Relaxed structures: TeMoO6

In TeMoO6 at 2.5 GPa, every Te atom was replaced by Cr, Se or Re. Each began in the structure of TeMoO6, and the atoms and the lattice relaxed at 2.5 GPa within its symmetry.

TeMoO6 (P4/mmm), at 2.5 GPa, relaxed in PBE+U (VASP):
{"group": "P4/mmm", "cell": {"a": 3.799, "c": 7.594}, "sites": [["Mo", "1b", 0, 0, 0.5], ["O", "2e", 0, 0.5, 0.5], ["O", "2f", 0, 0.5, 0], ["O", "2g", 0, 0, 0.2513], ["Te", "1a", 0, 0, 0]]}

TeMoO6 (P4/mmm), at 2.5 GPa, relaxed in MS2 (VASP):
{"group": "P4/mmm", "cell": {"a": 3.766, "c": 7.528}, "sites": [["Mo", "1b", 0, 0, 0.5], ["O", "2e", 0, 0.5, 0.5], ["O", "2f", 0, 0.5, 0], ["O", "2g", 0, 0, 0.25], ["Te", "1a", 0, 0, 0]]}

SeMoO6 (P4/mmm), at 2.5 GPa, relaxed in r2SCAN (VASP):
{"group": "P4/mmm", "cell": {"a": 3.704, "c": 7.291}, "sites": [["Mo", "1b", 0, 0, 0.5], ["O", "2e", 0, 0.5, 0.5], ["O", "2f", 0, 0.5, 0], ["O", "2g", 0, 0, 0.2417], ["Se", "1a", 0, 0, 0]]}

SeMoO6 (P4/mmm), at 2.5 GPa, relaxed in PBE+U (VASP):
{"group": "P4/mmm", "cell": {"a": 3.753, "c": 7.436}, "sites": [["Mo", "1b", 0, 0, 0.5], ["O", "2e", 0, 0.5, 0.5], ["O", "2f", 0, 0.5, 0], ["O", "2g", 0, 0, 0.2464], ["Se", "1a", 0, 0, 0]]}

ReMoO6 (P4/mmm), at 2.5 GPa, relaxed in r2SCAN (VASP):
{"group": "P4/mmm", "cell": {"a": 3.764, "c": 7.538}, "sites": [["Mo", "1b", 0, 0, 0.5], ["O", "2e", 0, 0.5, 0.5], ["O", "2f", 0, 0.5, 0], ["O", "2g", 0, 0, 0.2461], ["Re", "1a", 0, 0, 0]]}

ReMoO6 (P4/mmm), at 2.5 GPa, relaxed in PBEsol (GPAW):
{"group": "P4/mmm", "cell": {"a": 3.748, "c": 7.509}, "sites": [["Mo", "1b", 0, 0, 0.5], ["O", "2e", 0, 0.5, 0.5], ["O", "2f", 0, 0.5, 0], ["O", "2g", 0, 0, 0.2453], ["Re", "1a", 0, 0, 0]]}

ReMoO6 (P4/mmm), at 2.5 GPa, relaxed in PBE+U (VASP):
{"group": "P4/mmm", "cell": {"a": 3.789, "c": 7.591}, "sites": [["Mo", "1b", 0, 0, 0.5], ["O", "2e", 0, 0.5, 0.5], ["O", "2f", 0, 0.5, 0], ["O", "2g", 0, 0, 0.2469], ["Re", "1a", 0, 0, 0]]}

ReMoO6 (P4/mmm), at 2.5 GPa, relaxed in MS2 (VASP):
{"group": "P4/mmm", "cell": {"a": 3.765, "c": 7.542}, "sites": [["Mo", "1b", 0, 0, 0.5], ["O", "2e", 0, 0.5, 0.5], ["O", "2f", 0, 0.5, 0], ["O", "2g", 0, 0, 0.246], ["Re", "1a", 0, 0, 0]]}
